Relaxed structures: HgTlCl

The outermost plane of Cl on both faces of a (100) film of HgTlCl was replaced by F, Br or I. The film has 12 atoms in its cell. They relaxed, at the in-plane lattice that an earlier step gave it.

A (100) film of HgTlCl, about 9 Å thick (on the ordered crystal's own axes), relaxed in PBEsol (our DFT code):
12
Lattice="4.3638 0 0 0 8.8515 0 0 0 19.5424" pbc="T T F"
Hg 3.273 0.071 6.343
Cl 1.091 5.627 6.529
Tl 1.091 2.807 6.667
Tl 3.273 6.146 8.463
Cl 3.273 3.135 8.642
Hg 1.091 0.03 8.651
Cl 1.091 5.716 10.9
Hg 3.273 8.822 10.891
Tl 1.091 2.706 11.08
Tl 3.273 6.045 12.876
Cl 3.273 3.224 13.013
Hg 1.091 8.781 13.2

A (100) film of HgTlCl, about 9 Å thick (on the ordered crystal's own axes), relaxed in r2SCAN (our DFT code):
12
Lattice="4.3638 0 0 0 8.8515 0 0 0 19.5424" pbc="T T F"
Hg 3.273 8.742 6.018
Cl 1.091 5.702 6.449
Tl 1.091 2.847 6.459
Hg 1.091 0.063 8.54
Cl 3.273 3.106 8.51
Tl 3.273 6.133 8.483
Cl 1.091 5.745 11.032
Hg 3.273 8.789 11.002
Tl 1.091 2.719 11.06
Cl 3.273 3.15 13.093
Tl 3.273 6.004 13.084
Hg 1.091 0.11 13.525

A (100) film of HgTlCl, about 9 Å thick (on the ordered crystal's own axes), relaxed in LDA (CP2K):
12
Lattice="4.3638 0 0 0 8.8515 0 0 0 19.5424" pbc="T T F"
Hg 3.273 0.208 6.61
Cl 1.091 5.577 6.634
Tl 1.091 2.776 6.814
Tl 3.273 6.167 8.486
Cl 3.273 3.163 8.742
Hg 1.091 8.792 8.724
Hg 3.273 0.059 10.818
Cl 1.091 5.689 10.8
Tl 1.091 2.685 11.056
Tl 3.273 6.076 12.728
Cl 3.273 3.274 12.908
Hg 1.091 8.644 12.932

A (100) film of HgTlCl, about 9 Å thick (on the ordered crystal's own axes), with F for the outermost Cl, relaxed in PBEsol (our DFT code):
12
Lattice="4.3638 0 0 0 8.8515 0 0 0 19.8847" pbc="T T F"
Hg 3.273 0.217 6.572
Tl 1.091 2.914 6.97
F 1.091 5.228 7.333
Tl 3.273 6.021 8.446
Hg 1.091 0.027 8.849
Cl 3.273 3.032 8.949
Cl 1.091 5.819 10.936
Hg 3.273 8.825 11.036
Tl 1.091 2.83 11.439
F 3.273 3.624 12.552
Tl 3.273 5.938 12.915
Hg 1.091 8.635 13.312

A (100) film of HgTlCl, about 9 Å thick (on the ordered crystal's own axes), with F for the outermost Cl, relaxed in r2SCAN (our DFT code):
12
Lattice="4.3638 0 0 0 8.8515 0 0 0 19.8847" pbc="T T F"
Hg 3.273 0.058 6.269
Tl 1.091 3.066 6.758
F 1.091 5.332 7.34
Tl 3.273 6.068 8.515
Hg 1.091 0.067 8.74
Cl 3.273 3.034 8.784
Cl 1.091 5.818 11.101
Hg 3.273 8.785 11.145
Tl 1.091 2.784 11.37
F 3.273 3.52 12.544
Tl 3.273 5.785 13.127
Hg 1.091 8.794 13.616

A (100) film of HgTlCl, about 9 Å thick (on the ordered crystal's own axes), with F for the outermost Cl, relaxed in LDA (CP2K):
12
Lattice="4.3638 0 0 0 8.8515 0 0 0 19.8847" pbc="T T F"
Hg 3.273 0.137 6.843
Tl 1.091 2.638 7.201
F 1.091 4.978 7.374
Tl 3.273 5.863 8.334
Hg 1.091 8.636 8.946
Cl 3.273 2.958 9.133
Cl 1.091 5.893 10.751
Hg 3.273 0.216 10.939
Tl 1.091 2.988 11.551
F 3.273 3.874 12.51
Tl 3.273 6.214 12.683
Hg 1.091 8.715 13.042

A (100) film of HgTlCl, about 9 Å thick (on the ordered crystal's own axes), with Br for the outermost Cl, relaxed in PBEsol (our DFT code):
12
Lattice="4.3638 0 0 0 8.8515 0 0 0 19.8847" pbc="T T F"
Hg 3.273 0.011 6.483
Br 1.091 5.737 6.514
Tl 1.091 2.763 6.824
Tl 3.273 6.156 8.673
Hg 1.091 0.02 8.813
Cl 3.273 3.147 8.794
Cl 1.091 5.704 11.091
Hg 3.273 8.831 11.072
Tl 1.091 2.696 11.212
Tl 3.273 6.088 13.061
Br 3.273 3.114 13.37
Hg 1.091 8.84 13.402

A (100) film of HgTlCl, about 9 Å thick (on the ordered crystal's own axes), with Br for the outermost Cl, relaxed in r2SCAN (our DFT code):
12
Lattice="4.3638 0 0 0 8.8515 0 0 0 19.8847" pbc="T T F"
Hg 3.273 8.769 6.168
Br 1.091 5.777 6.409
Tl 1.091 2.772 6.635
Hg 1.091 0.049 8.716
Cl 3.273 3.113 8.692
Tl 3.273 6.131 8.661
Tl 1.091 2.72 11.224
Cl 1.091 5.739 11.192
Hg 3.273 8.803 11.169
Tl 3.273 6.079 13.25
Br 3.273 3.074 13.476
Hg 1.091 0.083 13.716

A (100) film of HgTlCl, about 9 Å thick (on the ordered crystal's own axes), with Br for the outermost Cl, relaxed in LDA (CP2K):
12
Lattice="4.3638 0 0 0 8.8515 0 0 0 19.8847" pbc="T T F"
Br 1.091 5.7 6.621
Hg 3.273 0.139 6.744
Tl 1.091 2.744 6.952
Tl 3.273 6.181 8.712
Cl 3.273 3.175 8.875
Hg 1.091 8.813 8.885
Hg 3.273 0.039 11
Cl 1.091 5.676 11.01
Tl 1.091 2.671 11.173
Tl 3.273 6.107 12.933
Hg 1.091 8.712 13.141
Br 3.273 3.152 13.264

A (100) film of HgTlCl, about 9 Å thick (on the ordered crystal's own axes), with I for the outermost Cl, relaxed in PBEsol (our DFT code):
12
Lattice="4.3638 0 0 0 8.8515 0 0 0 19.8847" pbc="T T F"
I 1.091 5.839 6.249
Hg 3.273 8.824 6.452
Tl 1.091 2.663 6.831
Tl 3.273 6.153 8.704
Cl 3.273 3.156 8.794
Hg 1.091 8.844 8.813
Hg 3.273 0.007 11.072
Cl 1.091 5.696 11.091
Tl 1.091 2.699 11.18
Tl 3.273 6.188 13.054
Hg 1.091 0.028 13.433
I 3.273 3.013 13.635

A (100) film of HgTlCl, about 9 Å thick (on the ordered crystal's own axes), with I for the outermost Cl, relaxed in r2SCAN (our DFT code):
12
Lattice="4.3638 0 0 0 8.8515 0 0 0 19.8847" pbc="T T F"
I 1.091 5.838 6.092
Hg 3.273 8.824 6.149
Tl 1.091 2.656 6.672
Tl 3.273 6.118 8.642
Hg 1.091 0.014 8.738
Cl 3.273 3.118 8.734
Hg 3.273 8.838 11.147
Tl 1.091 2.733 11.242
Cl 1.091 5.734 11.15
Tl 3.273 6.196 13.213
Hg 1.091 0.028 13.736
I 3.273 3.014 13.793

A (100) film of HgTlCl, about 9 Å thick (on the ordered crystal's own axes), with I for the outermost Cl, relaxed in LDA (CP2K):
12
Lattice="4.3638 0 0 0 8.8515 0 0 0 19.8847" pbc="T T F"
I 1.091 5.811 6.357
Hg 3.273 0.03 6.689
Tl 1.091 2.648 6.938
Cl 3.273 3.172 8.85
Tl 3.273 6.169 8.754
Hg 1.091 8.819 8.882
Hg 3.273 0.033 11.002
Cl 1.091 5.68 11.035
Tl 1.091 2.683 11.131
Tl 3.273 6.204 12.946
Hg 1.091 8.821 13.196
I 3.273 3.041 13.528
